Relaxed structures: La2CoSiO6

In La2CoSiO6, every Co atom was replaced by Mn, Ni or Cd. Each began in the structure of La2CoSiO6, and the atoms and the lattice relaxed within its symmetry.

La2CdSiO6 (P4/mmm), held on the lattice of La2CoSiO6, relaxed in PBEsol (VASP):
{"group": "P4/mmm", "cell": {"a": 3.741, "c": 7.663}, "sites": [["Cd", "1b", 0, 0, 0.5], ["La", "2h", 0.5, 0.5, 0.2548], ["O", "2e", 0, 0.5, 0.5], ["O", "2f", 0, 0.5, 0], ["O", "2g", 0, 0, 0.2143], ["Si", "1a", 0, 0, 0]]}
